Ba4BiP (P4/mmm)

The starting structure is a calculated one from the Alexandria database (agm005886863).

r2SCAN: meta-GGA DFT (our DFT code), gave the structure
PBEsol: plane-wave DFT (our DFT code), relaxed for itself
PET-MAD-S 1.6: machine-learned potential, relaxed for itself
OFR2: meta-GGA DFT (VASP), at the r2SCAN geometry

Computing times, on virtual CPUs of a shared AMD EPYC server
Method | k-points | One run
r2SCAN (our DFT code) | 7×7×5 | 60 s on 1 CPU
r2SCAN (VASP) | 7×7×5 | not given
PBEsol (our DFT code) | 7×7×5 | 48 s on 1 CPU
OFR2 (VASP) | 7×7×5 | not given
r2SCAN+D3(BJ)-ATM (our DFT code) | 7×7×5 | 37 s on 1 CPU
HSE06 (our DFT code) | 7×7×5 | 87 s on 6 CPUs
PET-MAD-S 1.6 | n/a | under 1 s on 1 CPU
One run is the wall time to compute the 6-atom cell from scratch, at fixed geometry with those k-points, plus any analysis of its bands, orbitals and charges, which differs between methods.

The formation energy's elemental references include orthorhombic P. OFR2 is an orbital-free form of r2SCAN, made for metals, which takes the density's Laplacian in place of the kinetic energy density. The density of states is a broadened average over interpolated bands, and can be 20% or more from the value at the Fermi level itself. The k-mesh alone can make changes of about 3% in the density of states, so its trend here is hardly resolved.

data_Ba4BiP
_symmetry_space_group_name_H-M 'P4/mmm'
_symmetry_Int_Tables_number 123
_cell_length_a 5.643
_cell_length_b 5.643
_cell_length_c 8.093
_cell_angle_alpha 90
_cell_angle_beta 90
_cell_angle_gamma 90
loop_
_atom_site_label
_atom_site_fract_x
_atom_site_fract_y
_atom_site_fract_z
P1 0.5 0.5 0.5
Ba1 0 0.5 0.2762
Bi1 0 0 0

Method | Formation energy (eV/atom) | Bulk modulus (GPa) | Density of states within 0.4 eV of E_F (states/eV per atom) | Shear modulus (GPa)
r2SCAN | −0.983 | n/a | 0.61 | n/a
PBEsol | −0.817 | 27 | 0.72 | 11
PET-MAD-S 1.6 | −0.954 | 28 | n/a | 10
OFR2 | n/a | n/a | 0.67 | n/a

At 0 K, PBEsol finds no imaginary vibration at the zone centre.